Monoclinic Sn2ZrGeAs4 from first principles

This crystal was modelled from Sn2ZrGeN4 (Cm; itself made from SnGeN2 by substitution) by replacing N by As.

PBEsol: plane-wave DFT (VASP), gave the structure
HSE06@PBE: hybrid DFT (GPAW), at the PBEsol geometry
rSCAN: meta-GGA DFT (VASP), relaxed for itself

Computing times, on virtual CPUs of a shared Intel Xeon server
Method | k-points | One run
PBEsol (VASP) | 5×5×5 | not given
rSCAN (VASP) | 5×5×5 | not given
HSE06@PBE (GPAW) | 3×3×3 | 3.4 min on 4 CPUs
One run is the wall time to compute the 8-atom cell from scratch, at fixed geometry with those k-points, plus any analysis of its bands, orbitals and charges, which differs between methods.

A machine-learned potential finds that this structure, once disturbed, distorts and gains at least 62 meV per atom.

data_Sn2ZrGeAs4
_symmetry_space_group_name_H-M 'Cm'
_symmetry_Int_Tables_number 8
_cell_length_a 11.231
_cell_length_b 7.245
_cell_length_c 6.676
_cell_angle_alpha 90
_cell_angle_beta 123.82
_cell_angle_gamma 90
loop_
_atom_site_label
_atom_site_fract_x
_atom_site_fract_y
_atom_site_fract_z
As1 0.3665 0 0.0209
As2 0.6378 0 0.7522
As3 0.2403 0.2313 0.4259
Ge1 0.3909 0 0.4015
Zr1 0.6168 0 0.1161
Sn1 0.89 0 0.765
Sn2 0.1174 0 0.5925

Zr has 4 As at 2.51 to 2.61 Å; Sn has 3 As at 2.66 to 2.79 Å; Ge has 4 As at 2.40 to 2.45 Å.

At 0 K, PBEsol finds it unstable, with imaginary vibration at the zone centre (down to 52i cm⁻¹).

Property | PBEsol | HSE06@PBE | rSCAN
Band gap (eV) | 0.06 | 0.64 | 0.44
Formation energy (eV/atom) | 0.013 | n/a | n/a
Volume per atom (Å³) | 28.21 | n/a | 29.56
Highest TO phonon at Γ (cm⁻¹) | 293 | n/a | n/a

The machine-learned potential PET-OMAD-S+D3(BJ) has no result, as it relaxes the crystal to another structure.